Trigonal AuBiAs from first principles

AuBiAs was modelled from HgSbAs (P3m1) by replacing Hg by Au, then replacing Sb by Bi.

Method
The geometry is from r2SCAN (our DFT code, 500 eV cutoff) under symmetry constraints. Single-point runs followed with r2SCAN+SOC (VASP). Values from PBEsol (our DFT code) follow a separate relaxation.

Computing times, on virtual CPUs of a shared AMD EPYC server
Method | k-points | One run
r2SCAN (our DFT code) | 12×12×8 | 62 s on 1 CPU
r2SCAN (VASP) | 12×12×8 | not given
PBEsol (our DFT code) | 12×12×8 | 35 s on 1 CPU
r2SCAN+SOC (VASP) | 12×12×8 | not given
rMS-RPBEl (VASP) | 12×12×8 | not given
HSE06 (our DFT code) | 10×10×7 | 47 s on 4 CPUs
RPA@r2SCAN (VASP) | n/a | not given
One run is the wall time to compute the 3-atom cell from scratch, at fixed geometry with those k-points, plus any analysis of its bands, orbitals and charges, which differs between methods. The RPA's time for a cell covers about twenty starts of its program, on the primitive cell and several k-meshes, which count as one run.

A machine-learned potential finds that this structure, once disturbed, distorts and gains at least 23 meV per atom. The Fermi velocity is from interpolated bands, which at times puts it 10 to 20% too low. The density of states is a broadened average over interpolated bands, and can be 20% or more from the value at the Fermi level itself.

Structure
data_AuBiAs
_symmetry_space_group_name_H-M 'P3m1'
_symmetry_Int_Tables_number 156
_cell_length_a 4.093
_cell_length_b 4.093
_cell_length_c 4.875
_cell_angle_alpha 90
_cell_angle_beta 90
_cell_angle_gamma 120
loop_
_atom_site_label
_atom_site_fract_x
_atom_site_fract_y
_atom_site_fract_z
As1 0.6667 0.3333 0.7366
Bi1 0.3333 0.6667 0.3186
Au1 0 0 0.9778

Properties
Property | r2SCAN | PBEsol | r2SCAN+SOC
Formation energy (eV/atom) | 0.051 | 0.010 | n/a
Volume per atom (Å³) | 23.58 | 23.10 | n/a
Bulk modulus (GPa) | n/a | 76 | n/a
Density of states at E_F (states/eV per atom) | 0.48 | 0.49 | 0.49
Highest phonon at Γ (cm⁻¹) | 140 | 151 | n/a
Mean Fermi velocity (10⁵ m/s) | 9.0 | 8.6 | 8.0

It has no band gap in r2SCAN, and the states at the Fermi level are mainly As p and Bi p. It has none in HSE06 either.

Stability
At 0 K, r2SCAN finds no imaginary vibration at the zone centre, though the machine-learned potential SevenNet-l3i5 finds it unstable against strain. In r2SCAN it is unstable against its elements. The RPA's numerical error is about 5 meV per atom in a crystal with a clear gap and 15 in one without, or at times three times that, so it doesn't resolve smaller differences. In RPA@r2SCAN (VASP), at the r2SCAN geometry, this crystal's formation energy from the elements is 0.087 eV/atom.